Relaxed structures: CaMg8Rh4

The amount of Pd in CaMg8Rh4 was varied, by putting it in place of one Rh atom in cells of 52 and 13 atoms. In each cell the atoms and the lattice relaxed.

CaMg8Rh4 (I4/mmm), relaxed in PBEsol (our DFT code):
{"group": "I4/mmm", "cell": {"a": 9.096, "c": 5.737}, "sites": [["Ca", "2a", 0, 0, 0], ["Mg", "8i", 0, 0.3267, 0], ["Mg", "8j", 0, 0.2262, 0.5], ["Rh", "8f", 0.25, 0.25, 0.25]]}

CaMg8Rh4 (I4/mmm), relaxed in LDA (VASP):
{"group": "I4/mmm", "cell": {"a": 8.99, "c": 5.691}, "sites": [["Ca", "2a", 0, 0, 0], ["Mg", "8i", 0, 0.326, 0], ["Mg", "8j", 0, 0.2264, 0.5], ["Rh", "8f", 0.25, 0.25, 0.25]]}

CaMg8Rh4 (I4/mmm), relaxed in OFR2 (VASP):
{"group": "I4/mmm", "cell": {"a": 9.073, "c": 5.717}, "sites": [["Ca", "2a", 0, 0, 0], ["Mg", "8i", 0, 0.328, 0], ["Mg", "8j", 0, 0.2262, 0.5], ["Rh", "8f", 0.25, 0.25, 0.25]]}

CaMg8Rh4 (I4/mmm), relaxed in HSE06 (our DFT code):
{"group": "I4/mmm", "cell": {"a": 9.065, "c": 5.838}, "sites": [["Ca", "2a", 0, 0, 0], ["Mg", "8i", 0, 0.3249, 0], ["Mg", "8j", 0, 0.2279, 0.5], ["Rh", "8f", 0.25, 0.25, 0.25]]}

Pd substituting for Rh in CaMg8Rh4 (I4/mmm), 6.25% Pd, relaxed in r2SCAN (our DFT code):
{"group": "C2/m", "cell": {"a": 17.296, "b": 12.921, "c": 11.532, "beta": 131.74}, "sites": [["Ca", "4i", 0.2479, 0, 0.122], ["Ca", "4i", 0.2491, 0, 0.6238], ["Mg", "8j", 0.0859, 0.1641, 0.4611], ["Mg", "8j", 0.086, 0.1645, 0.9611], ["Mg", "8j", 0.0865, 0.3362, 0.2112], ["Mg", "8j", 0.0873, 0.3352, 0.7149], ["Mg", "8j", 0.137, 0.1129, 0.7617], ["Mg", "8j", 0.1371, 0.1128, 0.2619], ["Mg", "8j", 0.1374, 0.3872, 0.0129], ["Mg", "8j", 0.1378, 0.3864, 0.5109], ["Pd", "2d", 0, 0.5, 0.5], ["Rh", "2a", 0, 0, 0], ["Rh", "2b", 0, 0.5, 0], ["Rh", "2c", 0, 0, 0.5], ["Rh", "4e", 0.25, 0.25, 0], ["Rh", "4f", 0.25, 0.25, 0.5], ["Rh", "4i", 0, 0.5, 0.7498], ["Rh", "4i", 0.0002, 0, 0.7503], ["Rh", "8j", 0.2495, 0.2506, 0.7496]]}

Pd substituting for Rh in CaMg8Rh4 (I4/mmm), 6.25% Pd, relaxed in PBEsol (our DFT code):
{"group": "C2/m", "cell": {"a": 17.229, "b": 12.894, "c": 11.455, "beta": 131.59}, "sites": [["Ca", "4i", 0.2475, 0.5, 0.6215], ["Ca", "4i", 0.2489, 0.5, 0.1236], ["Mg", "8j", 0.0862, 0.3358, 0.4614], ["Mg", "8j", 0.0862, 0.3361, 0.9614], ["Mg", "8j", 0.087, 0.1633, 0.7117], ["Mg", "8j", 0.0877, 0.1642, 0.2152], ["Mg", "8j", 0.1371, 0.3871, 0.2618], ["Mg", "8j", 0.1372, 0.3872, 0.7621], ["Mg", "8j", 0.1375, 0.1127, 0.513], ["Mg", "8j", 0.1378, 0.1134, 0.0111], ["Pd", "2a", 0, 0, 0], ["Rh", "2b", 0, 0.5, 0], ["Rh", "2c", 0, 0, 0.5], ["Rh", "2d", 0, 0.5, 0.5], ["Rh", "4e", 0.25, 0.25, 0], ["Rh", "4f", 0.25, 0.25, 0.5], ["Rh", "4i", 0, 0, 0.7501], ["Rh", "4i", 0.0003, 0.5, 0.2504], ["Rh", "8j", 0.2496, 0.2495, 0.2497]]}

Pd substituting for Rh in CaMg8Rh4 (I4/mmm), 6.25% Pd, relaxed in HSE06 (our DFT code):
{"group": "C2/m", "cell": {"a": 17.32, "b": 12.872, "c": 11.645, "beta": 132.14}, "sites": [["Ca", "4i", 0.248, 0, 0.1221], ["Ca", "4i", 0.2489, 0, 0.6237], ["Mg", "8j", 0.0872, 0.1627, 0.4625], ["Mg", "8j", 0.0874, 0.1632, 0.9627], ["Mg", "8j", 0.0878, 0.3377, 0.2125], ["Mg", "8j", 0.0892, 0.3357, 0.7174], ["Mg", "8j", 0.1363, 0.1135, 0.2612], ["Mg", "8j", 0.1364, 0.1133, 0.7612], ["Mg", "8j", 0.1367, 0.3866, 0.0123], ["Mg", "8j", 0.1375, 0.3853, 0.5102], ["Pd", "2d", 0, 0.5, 0.5], ["Rh", "2a", 0, 0, 0], ["Rh", "2b", 0, 0.5, 0], ["Rh", "2c", 0, 0, 0.5], ["Rh", "4e", 0.25, 0.25, 0], ["Rh", "4f", 0.25, 0.25, 0.5], ["Rh", "4i", 0.0004, 0, 0.7505], ["Rh", "4i", 0.0004, 0.5, 0.7488], ["Rh", "8j", 0.2495, 0.2506, 0.7495]]}

Pd substituting for Rh in CaMg8Rh4 (I4/mmm), 25% Pd, relaxed in r2SCAN (our DFT code):
{"group": "C2/m", "cell": {"a": 5.761, "b": 12.99, "c": 7.069, "beta": 113.63}, "sites": [["Ca", "2a", 0, 0, 0], ["Mg", "8j", 0.1153, 0.3865, 0.2244], ["Mg", "8j", 0.1573, 0.1658, 0.3255], ["Pd", "2d", 0, 0.5, 0.5], ["Rh", "2c", 0, 0, 0.5], ["Rh", "4e", 0.25, 0.25, 0]]}

Pd substituting for Rh in CaMg8Rh4 (I4/mmm), 25% Pd, relaxed in PBEsol (our DFT code):
{"group": "C2/m", "cell": {"a": 5.723, "b": 12.949, "c": 7.053, "beta": 113.5}, "sites": [["Ca", "2a", 0, 0, 0], ["Mg", "8j", 0.115, 0.3867, 0.2241], ["Mg", "8j", 0.1572, 0.1652, 0.3249], ["Pd", "2d", 0, 0.5, 0.5], ["Rh", "2c", 0, 0, 0.5], ["Rh", "4e", 0.25, 0.25, 0]]}

Pd substituting for Rh in CaMg8Rh4 (I4/mmm), 25% Pd, relaxed in LDA (VASP):
{"group": "C2/m", "cell": {"a": 5.673, "b": 12.791, "c": 6.975, "beta": 113.56}, "sites": [["Ca", "2a", 0, 0, 0], ["Mg", "8j", 0.1149, 0.3867, 0.2243], ["Mg", "8j", 0.157, 0.1647, 0.3241], ["Pd", "2d", 0, 0.5, 0.5], ["Rh", "2c", 0, 0, 0.5], ["Rh", "4e", 0.25, 0.25, 0]]}

Pd substituting for Rh in CaMg8Rh4 (I4/mmm), 25% Pd, relaxed in OFR2 (VASP):
{"group": "C2/m", "cell": {"a": 5.704, "b": 12.913, "c": 7.036, "beta": 113.52}, "sites": [["Ca", "2a", 0, 0, 0], ["Mg", "8j", 0.1153, 0.3866, 0.2239], ["Mg", "8j", 0.1585, 0.1659, 0.327], ["Pd", "2d", 0, 0.5, 0.5], ["Rh", "2c", 0, 0, 0.5], ["Rh", "4e", 0.25, 0.25, 0]]}

Pd substituting for Rh in CaMg8Rh4 (I4/mmm), 25% Pd, relaxed in HSE06 (our DFT code):
{"group": "C2/m", "cell": {"a": 5.806, "b": 12.985, "c": 7.047, "beta": 113.78}, "sites": [["Ca", "2a", 0, 0, 0], ["Mg", "8j", 0.1163, 0.3857, 0.225], ["Mg", "8j", 0.1539, 0.165, 0.3216], ["Pd", "2d", 0, 0.5, 0.5], ["Rh", "2c", 0, 0, 0.5], ["Rh", "4e", 0.25, 0.25, 0]]}
